Relaxed structures: Ag3Sn

Hydrostatic pressure was applied to Ag3Sn. The atoms and the lattice relaxed at each pressure.

Ag3Sn (P-6m2), relaxed in LDA (GPAW):
{"group": "P-6m2", "cell": {"a": 3.005, "c": 9.241}, "sites": [["Ag", "1b", 0, 0, 0.5], ["Ag", "2i", "2/3", "1/3", 0.2621], ["Sn", "1a", 0, 0, 0]]}

Ag3Sn (P-6m2), at 2.5 GPa, relaxed in LDA (GPAW):
{"group": "P-6m2", "cell": {"a": 2.981, "c": 9.181}, "sites": [["Ag", "1b", 0, 0, 0.5], ["Ag", "2i", "2/3", "1/3", 0.2614], ["Sn", "1a", 0, 0, 0]]}

Ag3Sn (P-6m2), at 5 GPa, relaxed in LDA (GPAW):
{"group": "P-6m2", "cell": {"a": 2.959, "c": 9.132}, "sites": [["Ag", "1b", 0, 0, 0.5], ["Ag", "2i", "2/3", "1/3", 0.2609], ["Sn", "1a", 0, 0, 0]]}

Ag3Sn (P-6m2), at 7.5 GPa, relaxed in LDA (GPAW):
{"group": "P-6m2", "cell": {"a": 2.939, "c": 9.086}, "sites": [["Ag", "1b", 0, 0, 0.5], ["Ag", "2i", "2/3", "1/3", 0.2604], ["Sn", "1a", 0, 0, 0]]}

Ag3Sn (P-6m2), at 10 GPa, relaxed in LDA (GPAW):
{"group": "P-6m2", "cell": {"a": 2.922, "c": 9.044}, "sites": [["Ag", "1b", 0, 0, 0.5], ["Ag", "2i", "2/3", "1/3", 0.26], ["Sn", "1a", 0, 0, 0]]}
